Relaxed structures: HfPdFeGa

Shear strain was applied to HfPdFeGa between [001] and [110]. The strain is the decrease of the right angle between them, in hundredths of a radian. Indices refer to the conventional cell of the ordered crystal (I-4m2). On the cubic axes of the simpler crystal in which Fe and Pd aren't told apart, [001] is of the type <100> and [110] is of the type <100>. Only the atoms relaxed in the strained cells.

HfPdFeGa (I-4m2), spin-polarized, relaxed in r2SCAN (VASP):
{"group": "I-4m2", "cell": {"a": 4.406, "c": 6.243}, "sites": [["Fe", "2c", 0, 0.5, 0.25], ["Ga", "2b", 0, 0, 0.5], ["Hf", "2a", 0, 0, 0], ["Pd", "2d", 0, 0.5, 0.75]]}

HfPdFeGa (I-4m2), +1.2% shear strain between [001] and [110], spin-polarized, relaxed in PBEsol (our DFT code):
{"group": "C2", "cell": {"a": 6.153, "b": 6.153, "c": 4.347, "beta": 134.37}, "sites": [["Fe", "2b", 0, 0.7488, 0.5], ["Ga", "2a", 0, 0.5008, 0], ["Hf", "2a", 0, 0.9995, 0], ["Pd", "2b", 0, 0.2509, 0.5]]}

HfPdFeGa (I-4m2), +2.4% shear strain between [001] and [110], spin-polarized, relaxed in PBEsol (our DFT code):
{"group": "C2", "cell": {"a": 6.154, "b": 6.153, "c": 4.32, "beta": 134.02}, "sites": [["Fe", "2b", 0, 0.7476, 0.5], ["Ga", "2a", 0, 0.5016, 0], ["Hf", "2a", 0, 0.9989, 0], ["Pd", "2b", 0, 0.2519, 0.5]]}

HfPdFeGa (I-4m2), +2.4% shear strain between [001] and [110], spin-polarized, relaxed in r2SCAN (VASP):
{"group": "C2", "cell": {"a": 6.232, "b": 6.231, "c": 4.357, "beta": 134.26}, "sites": [["Fe", "2b", 0, 0.7474, 0.5], ["Ga", "2a", 0, 0.5017, 0], ["Hf", "2a", 0, 0.9993, 0], ["Pd", "2b", 0, 0.2517, 0.5]]}

HfPdFeGa (I-4m2), +3.6% shear strain between [001] and [110], spin-polarized, relaxed in PBEsol (our DFT code):
{"group": "C2", "cell": {"a": 6.154, "b": 6.153, "c": 4.294, "beta": 133.67}, "sites": [["Fe", "2b", 0, 0.7464, 0.5], ["Ga", "2a", 0, 0.5024, 0], ["Hf", "2a", 0, 0.9984, 0], ["Pd", "2b", 0, 0.2528, 0.5]]}

HfPdFeGa (I-4m2), +3.6% shear strain between [001] and [110], spin-polarized, relaxed in r2SCAN (VASP):
{"group": "C2", "cell": {"a": 6.232, "b": 6.231, "c": 4.331, "beta": 133.91}, "sites": [["Fe", "2b", 0, 0.7461, 0.5], ["Ga", "2a", 0, 0.5024, 0], ["Hf", "2a", 0, 0.999, 0], ["Pd", "2b", 0, 0.2525, 0.5]]}
